Relaxed structures: TiTaCSi

In TiTaCSi, every Si atom was replaced by Al or V. Each began in the structure of TiTaCSi, and the atoms and the lattice relaxed within its symmetry.

TiTaCAl (R3m), relaxed in PBE (VASP):
{"group": "R3m", "cell": {"a": 3.067, "c": 21.104}, "sites": [["Al", "3a", 0, 0, 0.7505], ["C", "3a", 0, 0, 0.2477], ["Ta", "3a", 0, 0, 0.9749], ["Ti", "3a", 0, 0, 0.5269]]}

TiTaCAl (R3m), held on the lattice of TiTaCSi, relaxed in PBE (VASP):
{"group": "R3m", "cell": {"a": 3.078, "c": 19.955}, "sites": [["Al", "3a", 0, 0, 0.2486], ["C", "3a", 0, 0, 0.7526], ["Ta", "3a", 0, 0, 0.0239], ["Ti", "3a", 0, 0, 0.475]]}
